Relaxed structures: CsRbSnI6

The amount of Te in CsRbSnI6 was varied, by putting it in place of one I atom in cells of 36 and 9 atoms. In each cell the atoms and the lattice relaxed.

Te substituting for I in CsRbSnI6 (F-43m), 4.17% Te, spin-polarized, relaxed in PBEsol (VASP):
{"group": "Cmm2", "cell": {"a": 16.493, "b": 16.494, "c": 11.097}, "sites": [["Cs", "4d", 0.2473, 0.5, 0.7505], ["Cs", "4e", 0, 0.2432, 0.2483], ["I", "2a", 0, 0, 0.2534], ["I", "2a", 0, 0, 0.7376], ["I", "2b", 0, 0.5, 0.7585], ["I", "4c", 0.25, 0.25, 0.2397], ["I", "4c", 0.25, 0.25, 0.7546], ["I", "8f", 0.1233, 0.1234, 0.9951], ["I", "8f", 0.1249, 0.3762, 0.0145], ["I", "8f", 0.1259, 0.3753, 0.4867], ["I", "8f", 0.1262, 0.1268, 0.5003], ["Rb", "4d", 0.2392, 0, 0.2471], ["Rb", "4e", 0, 0.2493, 0.7522], ["Sn", "2a", 0, 0, 0.9946], ["Sn", "2b", 0, 0.5, 0.0183], ["Sn", "4c", 0.25, 0.25, 0.4958], ["Te", "2b", 0, 0.5, 0.2748]]}

Te substituting for I in CsRbSnI6 (F-43m), 16.7% Te, spin-polarized, relaxed in PBEsol (VASP):
9
Lattice="0 6.1621 6.1621 4.7218 -0.009 6.1711 4.7218 6.1711 -0.009" pbc="T T T"
I 4.786 6.169 2.94
Rb 2.422 3.081 3.081
I 4.786 2.94 6.169
I 2.742 6.162 6.162
Te 6.45 6.162 6.162
Sn 9.322 6.162 6.162
I 4.786 9.384 6.155
Cs 7.14 9.243 9.243
I 4.786 6.155 9.384
